Relaxed structures: BaAlGe

In BaAlGe, every Ge atom was replaced by Si or Ga. Each began in the structure of BaAlGe, and the atoms and the lattice relaxed within its symmetry.

BaAlGe (P-6m2), relaxed in PBE+D3(BJ) (CP2K):
{"group": "P-6m2", "cell": {"a": 4.357, "c": 5.152}, "sites": [["Al", "1f", "2/3", "1/3", 0.5], ["Ba", "1a", 0, 0, 0], ["Ge", "1d", "1/3", "2/3", 0.5]]}

BaAlSi (P-6m2), relaxed in PBEsol (our DFT code):
{"group": "P-6m2", "cell": {"a": 4.286, "c": 5.064}, "sites": [["Al", "1f", "2/3", "1/3", 0.5], ["Ba", "1a", 0, 0, 0], ["Si", "1d", "1/3", "2/3", 0.5]]}

BaAlSi (P-6m2), relaxed in PBE+D3(BJ) (CP2K):
{"group": "P-6m2", "cell": {"a": 4.279, "c": 5.116}, "sites": [["Al", "1f", "2/3", "1/3", 0.5], ["Ba", "1a", 0, 0, 0], ["Si", "1d", "1/3", "2/3", 0.5]]}

BaAlGa (P-6m2), relaxed in PBE (GPAW):
{"group": "P-6m2", "cell": {"a": 4.515, "c": 5.185}, "sites": [["Al", "1f", "2/3", "1/3", 0.5], ["Ba", "1a", 0, 0, 0], ["Ga", "1d", "1/3", "2/3", 0.5]]}

BaAlGa (P-6m2), relaxed in PBE+D3(BJ) (CP2K):
{"group": "P-6m2", "cell": {"a": 4.469, "c": 5.125}, "sites": [["Al", "1f", "2/3", "1/3", 0.5], ["Ba", "1a", 0, 0, 0], ["Ga", "1d", "1/3", "2/3", 0.5]]}

BaAlSi (P-6m2), held on the lattice of BaAlGe, relaxed in PBEsol (our DFT code):
{"group": "P-6m2", "cell": {"a": 4.334, "c": 5.066}, "sites": [["Al", "1f", "2/3", "1/3", 0.5], ["Ba", "1a", 0, 0, 0], ["Si", "1d", "1/3", "2/3", 0.5]]}

BaAlSi (P-6m2), held on the lattice of BaAlGe, relaxed in PBE (GPAW):
{"group": "P-6m2", "cell": {"a": 4.395, "c": 5.179}, "sites": [["Al", "1f", "2/3", "1/3", 0.5], ["Ba", "1a", 0, 0, 0], ["Si", "1d", "1/3", "2/3", 0.5]]}

BaAlSi (P-6m2), held on the lattice of BaAlGe, relaxed in r2SCAN (our DFT code):
{"group": "P-6m2", "cell": {"a": 4.352, "c": 5.21}, "sites": [["Al", "1f", "2/3", "1/3", 0.5], ["Ba", "1a", 0, 0, 0], ["Si", "1d", "1/3", "2/3", 0.5]]}

BaAlSi (P-6m2), held on the lattice of BaAlGe, relaxed in PBE+D3(BJ) (CP2K):
{"group": "P-6m2", "cell": {"a": 4.357, "c": 5.152}, "sites": [["Al", "1f", "2/3", "1/3", 0.5], ["Ba", "1a", 0, 0, 0], ["Si", "1d", "1/3", "2/3", 0.5]]}
